Relaxed structures: MgMnGe

A uniaxial stress strained MgMnGe along [001]. Positive strain is tensile. The atoms and the rest of the lattice relaxed, so that the only stress is the imposed one.

MgMnGe (P4/nmm), -0.75% uniaxial strain along [001], spin-polarized, relaxed in PBE (VASP):
{"group": "P4/nmm", "origin": 2, "cell": {"a": 3.89, "c": 6.463}, "sites": [["Ge", "2c", 0.25, 0.25, 0.7395], ["Mg", "2c", 0.25, 0.25, 0.1693], ["Mn", "2b", 0.25, 0.75, 0.5]]}

MgMnGe (P4/nmm), -1.5% uniaxial strain along [001], spin-polarized, relaxed in PBE (VASP):
{"group": "P4/nmm", "origin": 2, "cell": {"a": 3.897, "c": 6.414}, "sites": [["Ge", "2c", 0.25, 0.25, 0.74], ["Mg", "2c", 0.25, 0.25, 0.1699], ["Mn", "2b", 0.25, 0.75, 0.5]]}

MgMnGe (P4/nmm), -2.25% uniaxial strain along [001], spin-polarized, relaxed in PBE (VASP):
{"group": "P4/nmm", "origin": 2, "cell": {"a": 3.904, "c": 6.365}, "sites": [["Ge", "2c", 0.25, 0.25, 0.7405], ["Mg", "2c", 0.25, 0.25, 0.1705], ["Mn", "2b", 0.25, 0.75, 0.5]]}

MgMnGe (P4/nmm), -2.25% uniaxial strain along [001], other dimensions held, spin-polarized, relaxed in PBE (VASP):
{"group": "P4/nmm", "origin": 2, "cell": {"a": 3.883, "c": 6.365}, "sites": [["Ge", "2c", 0.25, 0.25, 0.7411], ["Mg", "2c", 0.25, 0.25, 0.17], ["Mn", "2b", 0.25, 0.75, 0.5]]}
